Crystal record: Zr3NbGa2C2 (P-3m1)

Zr3NbGa2C2 was modelled from Zr3NbGa2C2 (P3m1) by rearranging the Zr and Nb atoms into a pattern of space group P-3m1.

r2SCAN: meta-GGA DFT (VASP), gave the structure
PBEsol: plane-wave DFT (VASP), relaxed for itself
MACE-MPA-0: machine-learned potential, relaxed for itself

Computing times, on virtual CPUs of a shared Intel Xeon server
Method | k-points | One run
r2SCAN (VASP) | 12×12×1 | not given
r2SCAN (GPAW) | 12×12×1 | 20 min on 8 CPUs
PBEsol (VASP) | 12×12×1 | not given
OFR2 (VASP) | 12×12×1 | not given
MACE-MPA-0 | n/a | under 1 s on 1 CPU
One run is the wall time to compute the 16-atom cell from scratch, at fixed geometry with those k-points, plus any analysis of its bands, orbitals and charges, which differs between methods.

The formation energy's elemental references include diamond-cubic C. The density of states is a broadened average over interpolated bands, and can be 20% or more from the value at the Fermi level itself.

The crystal is trigonal (P-3m1). Its primitive cell in fractional coordinates:
a, b, c = 3.28, 3.28, 27.969 Å; α, β, γ = 90°, 90°, 120°
C 0.6667 0.3333 0.2135
C 0.6667 0.3333 0.7034
C 0.6667 0.3333 0.4585
C 0.6667 0.3333 0.9585
Ga 0 0 0.3317
Ga 0 0 0.8313
Ga 0.3333 0.6667 0.0856
Ga 0.3333 0.6667 0.5852
Zr 0 0 0.0041
Zr 0 0 0.5043
Zr 0 0 0.167
Zr 0.3333 0.6667 0.7499
Zr 0.3333 0.6667 0.4126
Zr 0.3333 0.6667 0.9128
Nb 0 0 0.6619
Nb 0.3333 0.6667 0.255

At 0 K, MACE-MPA-0 finds no imaginary vibration in a supercell of 64 atoms.

Method | Formation energy (eV/atom) | Volume per atom (Å³) | Bulk modulus (GPa) | Density of states within 0.4 eV of E_F (states/eV per atom)
r2SCAN | −0.808 | 16.29 | n/a | 0.34
PBEsol | −0.755 | 15.92 | n/a | 0.37
MACE-MPA-0 | −0.710 | 16.42 | 126 | n/a

It has no band gap in r2SCAN, and the states at the Fermi level are mainly Zr d and Nb d.